Relaxed structures: Ba2Au

In Ba2Au, every Ba atom was replaced by Sr or La. Each began in the structure of Ba2Au, and the atoms and the lattice relaxed within its symmetry.

Ba2Au (Fm-3m), relaxed in PBEsol (our DFT code):
{"group": "Fm-3m", "cell": {"a": 7.79}, "sites": [["Au", "4a", 0, 0, 0], ["Ba", "8c", 0.25, 0.25, 0.25]]}

Ba2Au (Fm-3m), relaxed in LDA (GPAW):
{"group": "Fm-3m", "cell": {"a": 7.71}, "sites": [["Au", "4a", 0, 0, 0], ["Ba", "8c", 0.25, 0.25, 0.25]]}

Ba2Au (Fm-3m), relaxed in r2SCAN+SOC (our DFT code):
{"group": "Fm-3m", "cell": {"a": 7.907}, "sites": [["Au", "4a", 0, 0, 0], ["Ba", "8c", 0.25, 0.25, 0.25]]}

Ba2Au (Fm-3m), relaxed in OFR2 (VASP):
{"group": "Fm-3m", "cell": {"a": 7.808}, "sites": [["Au", "4a", 0, 0, 0], ["Ba", "8c", 0.25, 0.25, 0.25]]}

Ba2Au (Fm-3m), relaxed in HSE06 (our DFT code):
{"group": "Fm-3m", "cell": {"a": 8.023}, "sites": [["Au", "4a", 0, 0, 0], ["Ba", "8c", 0.25, 0.25, 0.25]]}

Sr2Au (Fm-3m), relaxed in r2SCAN+SOC (our DFT code):
{"group": "Fm-3m", "cell": {"a": 7.603}, "sites": [["Au", "4a", 0, 0, 0], ["Sr", "8c", 0.25, 0.25, 0.25]]}

Sr2Au (Fm-3m), relaxed in OFR2 (VASP):
{"group": "Fm-3m", "cell": {"a": 7.562}, "sites": [["Au", "4a", 0, 0, 0], ["Sr", "8c", 0.25, 0.25, 0.25]]}

Sr2Au (Fm-3m), relaxed in HSE06 (our DFT code):
{"group": "Fm-3m", "cell": {"a": 7.732}, "sites": [["Au", "4a", 0, 0, 0], ["Sr", "8c", 0.25, 0.25, 0.25]]}

La2Au (Fm-3m), unstable to distortion according to a learned potential, relaxed in PBEsol (our DFT code):
{"group": "Fm-3m", "cell": {"a": 7.259}, "sites": [["Au", "4a", 0, 0, 0], ["La", "8c", 0.25, 0.25, 0.25]]}

La2Au (Fm-3m), unstable to distortion according to a learned potential, relaxed in LDA (GPAW):
{"group": "Fm-3m", "cell": {"a": 7.197}, "sites": [["Au", "4a", 0, 0, 0], ["La", "8c", 0.25, 0.25, 0.25]]}

La2Au (Fm-3m), unstable to distortion according to a learned potential, relaxed in r2SCAN+SOC (our DFT code):
{"group": "Fm-3m", "cell": {"a": 7.354}, "sites": [["Au", "4a", 0, 0, 0], ["La", "8c", 0.25, 0.25, 0.25]]}

La2Au (Fm-3m), unstable to distortion according to a learned potential, relaxed in OFR2 (VASP):
{"group": "Fm-3m", "cell": {"a": 7.279}, "sites": [["Au", "4a", 0, 0, 0], ["La", "8c", 0.25, 0.25, 0.25]]}

La2Au (Fm-3m), unstable to distortion according to a learned potential, relaxed in HSE06 (our DFT code):
{"group": "Fm-3m", "cell": {"a": 7.402}, "sites": [["Au", "4a", 0, 0, 0], ["La", "8c", 0.25, 0.25, 0.25]]}

Sr2Au (Fm-3m), held on the lattice of Ba2Au, relaxed in r2SCAN (our DFT code):
{"group": "Fm-3m", "cell": {"a": 7.93}, "sites": [["Au", "4a", 0, 0, 0], ["Sr", "8c", 0.25, 0.25, 0.25]]}

Sr2Au (Fm-3m), held on the lattice of Ba2Au, relaxed in PBEsol (our DFT code):
{"group": "Fm-3m", "cell": {"a": 7.79}, "sites": [["Au", "4a", 0, 0, 0], ["Sr", "8c", 0.25, 0.25, 0.25]]}

Sr2Au (Fm-3m), held on the lattice of Ba2Au, relaxed in LDA (GPAW):
{"group": "Fm-3m", "cell": {"a": 7.71}, "sites": [["Au", "4a", 0, 0, 0], ["Sr", "8c", 0.25, 0.25, 0.25]]}

Sr2Au (Fm-3m), held on the lattice of Ba2Au, relaxed in r2SCAN+SOC (our DFT code):
{"group": "Fm-3m", "cell": {"a": 7.907}, "sites": [["Au", "4a", 0, 0, 0], ["Sr", "8c", 0.25, 0.25, 0.25]]}

Sr2Au (Fm-3m), held on the lattice of Ba2Au, relaxed in OFR2 (VASP):
{"group": "Fm-3m", "cell": {"a": 7.809}, "sites": [["Au", "4a", 0, 0, 0], ["Sr", "8c", 0.25, 0.25, 0.25]]}

Sr2Au (Fm-3m), held on the lattice of Ba2Au, relaxed in HSE06 (our DFT code):
{"group": "Fm-3m", "cell": {"a": 8.023}, "sites": [["Au", "4a", 0, 0, 0], ["Sr", "8c", 0.25, 0.25, 0.25]]}
